Ba2H3Cl (P-3m1)

Ba2H3Cl was modelled from Ba2H3I (P-3m1) by replacing I by Cl.

We optimised the atoms and lattice with plane-wave r2SCAN in our DFT code, keeping the symmetry. We then ran the hybrid HSE06 (our DFT code) and RPA@r2SCAN (VASP) on the result. For comparison we relaxed it with PBEsol (VASP).

Computing times, on virtual CPUs of a shared AMD EPYC server
Method | k-points | One run
r2SCAN (our DFT code) | 6×6×3 | 19 s on 1 CPU
PBEsol (VASP) | 6×6×3 | not given
mBEEF (VASP) | 6×6×3 | not given
LAK (VASP) | 6×6×3 | not given
HISS (our DFT code) | 4×4×2 | 25 s on 1 CPU
HSE06 (our DFT code) | 4×4×2 | 22 s on 1 CPU
RPA@r2SCAN (VASP) | n/a | not given
HSE06+BSE (VASP) | 9×9×4 | not given
One run is the wall time to compute the 6-atom cell from scratch, at fixed geometry with those k-points, plus any analysis of its bands, orbitals and charges, which differs between methods. The time of a method with +BSE in its name includes its semilocal bands and screening, but not the run whose gap it borrows. The RPA's time for a cell covers about twenty starts of its program, on the primitive cell and several k-meshes, which count as one run.

The RPA's numerical error is about 5 meV per atom in a crystal with a clear gap and 15 in one without, or at times three times that, so it doesn't resolve smaller differences.

data_Ba2H3Cl
_symmetry_space_group_name_H-M 'P-3m1'
_symmetry_Int_Tables_number 164
_cell_length_a 4.426
_cell_length_b 4.426
_cell_length_c 7.29
_cell_angle_alpha 90
_cell_angle_beta 90
_cell_angle_gamma 120
loop_
_atom_site_label
_atom_site_fract_x
_atom_site_fract_y
_atom_site_fract_z
H1 0 0 0
H2 0.6667 0.3333 0.1593
Cl1 0 0 0.5
Ba1 0.3333 0.6667 0.2064

At 0 K, r2SCAN finds no imaginary vibration at the zone centre.

Property | Method and value
Band gap (eV) | r2SCAN gives 2.56, HSE06 gives 3.04, PBEsol gives 1.87
Formation energy (eV/atom) | r2SCAN gives −1.250, PBEsol gives −1.119, RPA@r2SCAN gives −1.226
Volume per atom (Å³) | r2SCAN gives 20.61, PBEsol gives 19.56
Mean static permittivity | r2SCAN gives 10.7, PBEsol gives 11.0
Bulk modulus (GPa) | PBEsol gives 35
Harmonic-mean electron mass (m_e) | r2SCAN gives 0.560, PBEsol gives 0.535
Mean electronic permittivity | r2SCAN gives 3.83, PBEsol gives 4.46
Shear modulus (GPa) | PBEsol gives 19
Debye temperature from elasticity (K) | PBEsol gives 258

In r2SCAN the gap is indirect; the valence edge is mainly H s; the conduction edge is mainly Ba d. Excitons were added by the Bethe-Salpeter equation (HSE06+BSE, in VASP), on r2SCAN bands moved rigidly to the gap of HSE06. The equation's k-mesh and limited bands can put its refractive index 5% off, or 10% near the absorption edge. HSE06's gap is often 1 to 3 eV too narrow in a wide-gap crystal, and about 1 eV in a thin film, which puts the excitons too low by as much, and an index up to 15% too high. In HSE06+BSE, the mean refractive index at 589 nm is 2.23. The cohesive energies that follow leave out zero-point motion and spin-orbit coupling. Auxiliary-field quantum Monte Carlo (AFQMC, in our DFT code with VASP) gives a cohesive energy of 3.26 ± 0.05 eV/atom at the r2SCAN geometry, while PBEsol gives 3.24, r2SCAN gives 3.31, Hartree-Fock gives 2.45 and the RPA on Hartree-Fock's orbitals gives 3.12.